Relaxed structures: GeSiO4

In GeSiO4, every Ge atom was replaced by C or Sn. Each began in the structure of GeSiO4, and the atoms and the lattice relaxed within its symmetry.

CSiO4 (P21), relaxed in PBE (ABINIT):
{"group": "P2_1", "cell": {"a": 4.427, "b": 7.548, "c": 4.526, "beta": 119.18}, "sites": [["C", "2a", 0.4377, 0.0634, 0.6791], ["O", "2a", 0.1759, 0.9412, 0.6137], ["O", "2a", 0.2693, 0.5142, 0.0227], ["O", "2a", 0.334, 0.2299, 0.7126], ["O", "2a", 0.4812, 0.5646, 0.5808], ["Si", "2a", 0.2366, 0.4368, 0.6692]]}

SnSiO4 (P21), relaxed in PBE (ABINIT):
{"group": "P2_1", "cell": {"a": 5.324, "b": 8.984, "c": 5.4, "beta": 119.49}, "sites": [["O", "2a", 0.1741, 0.9443, 0.6151], ["O", "2a", 0.2806, 0.5106, 0.0294], ["O", "2a", 0.3283, 0.2289, 0.704], ["O", "2a", 0.4854, 0.5629, 0.5786], ["Si", "2a", 0.4326, 0.0636, 0.6769], ["Sn", "2a", 0.2369, 0.4396, 0.6671]]}

SnSiO4 (P21), held on the lattice of GeSiO4, relaxed in PBE (ABINIT):
{"group": "P2_1", "cell": {"a": 5.049, "b": 8.537, "c": 5.151, "beta": 119.32}, "sites": [["O", "2a", 0.1176, 0.9254, 0.569], ["O", "2a", 0.2054, 0.4692, 0.009], ["O", "2a", 0.4108, 0.2785, 0.7134], ["O", "2a", 0.4198, 0.581, 0.6702], ["Si", "2a", 0.2285, 0.4348, 0.709], ["Sn", "2a", 0.4553, 0.0611, 0.6333]]}
